Relaxed structures: BaZrP2

In BaZrP2, every Ba atom was replaced by Mg or Ca. Each began in the structure of BaZrP2, and the atoms and the lattice relaxed within its symmetry.

BaZrP2 (R-3m), relaxed in PBEsol (VASP):
{"group": "R-3m", "cell": {"a": 3.919, "c": 21.528}, "sites": [["Ba", "3a", 0, 0, 0], ["P", "6c", 0, 0, 0.233], ["Zr", "3b", 0, 0, 0.5]]}

BaZrP2 (R-3m), relaxed in LDA (Quantum ESPRESSO):
{"group": "R-3m", "cell": {"a": 3.889, "c": 21.422}, "sites": [["Ba", "3a", 0, 0, 0], ["P", "6c", 0, 0, 0.2328], ["Zr", "3b", 0, 0, 0.5]]}

BaZrP2 (R-3m), relaxed in GAM (VASP):
{"group": "R-3m", "cell": {"a": 4.002, "c": 21.701}, "sites": [["Ba", "3a", 0, 0, 0], ["P", "6c", 0, 0, 0.2318], ["Zr", "3b", 0, 0, 0.5]]}

MgZrP2 (R-3m), relaxed in LDA (Quantum ESPRESSO):
{"group": "R-3m", "cell": {"a": 3.695, "c": 18.335}, "sites": [["Mg", "3a", 0, 0, 0], ["P", "6c", 0, 0, 0.249], ["Zr", "3b", 0, 0, 0.5]]}

MgZrP2 (R-3m), relaxed in r2SCAN (VASP):
{"group": "R-3m", "cell": {"a": 3.764, "c": 18.591}, "sites": [["Mg", "3a", 0, 0, 0], ["P", "6c", 0, 0, 0.2486], ["Zr", "3b", 0, 0, 0.5]]}

CaZrP2 (R-3m), relaxed in PBEsol (VASP):
{"group": "R-3m", "cell": {"a": 3.802, "c": 19.642}, "sites": [["Ca", "3a", 0, 0, 0], ["P", "6c", 0, 0, 0.242], ["Zr", "3b", 0, 0, 0.5]]}

CaZrP2 (R-3m), relaxed in LDA (Quantum ESPRESSO):
{"group": "R-3m", "cell": {"a": 3.766, "c": 19.425}, "sites": [["Ca", "3a", 0, 0, 0], ["P", "6c", 0, 0, 0.2425], ["Zr", "3b", 0, 0, 0.5]]}

CaZrP2 (R-3m), relaxed in GAM (VASP):
{"group": "R-3m", "cell": {"a": 3.839, "c": 19.789}, "sites": [["Ca", "3a", 0, 0, 0], ["P", "6c", 0, 0, 0.2412], ["Zr", "3b", 0, 0, 0.5]]}
